InGa4P3Bi2 (R3m)

InGa4P3Bi2 was modelled from InGa4As3Sb2 (R3m; itself made from GaAs by substitution) by replacing Sb by Bi, then replacing As by P.

r2SCAN: meta-GGA DFT (VASP), gave the structure
PBEsol: plane-wave DFT (VASP), relaxed for itself
MACE-MPA-0: machine-learned potential, relaxed for itself

Computing times, on virtual CPUs of a shared AMD EPYC server
Method | k-points | One run
r2SCAN (VASP) | 9×9×9 | 2.7 min on 12 CPUs
PBEsol (VASP) | 9×9×9 | 3.7 min on 6 CPUs
TM (VASP) | 9×9×9 | 4.4 min on 6 CPUs
MACE-MPA-0 | n/a | under 1 s on 1 CPU
One run is the wall time to compute the 10-atom cell from scratch, at fixed geometry with those k-points, plus any analysis of its bands, orbitals and charges, which differs between methods.

The formation energy's elemental references include orthorhombic P. The density of states is a broadened average over interpolated bands, and can be 20% or more from the value at the Fermi level itself.

The crystal is trigonal (R3m). Its primitive cell in fractional coordinates:
a, b, c = 4.167, 4.167, 17.308 Å; α, β, γ = 90°, 96.91°, 120°
Ga 0.9976 0.9988 0.9964
Ga 0.1826 0.5913 0.774
Ga 0.398 0.199 0.5971
Ga 0.8134 0.4067 0.2201
P 0.0913 0.5456 0.6369
P 0.306 0.153 0.4591
P 0.506 0.753 0.2591
In 0.6061 0.803 0.4091
Bi 0.8923 0.9461 0.8384
Bi 0.7066 0.3533 0.0598

At 0 K, MACE-MPA-0 finds no imaginary vibration in a supercell of 40 atoms.

Formation energy (eV/atom): r2SCAN gives −0.181, PBEsol gives −0.083, MACE-MPA-0 gives −0.141
Volume per atom (Å³): r2SCAN gives 25.78, PBEsol gives 25.53, MACE-MPA-0 gives 26.52
Bulk modulus (GPa): MACE-MPA-0 gives 54
Density of states at E_F (states/eV per atom): r2SCAN gives 0.08, PBEsol gives 0.11

It has no band gap in r2SCAN.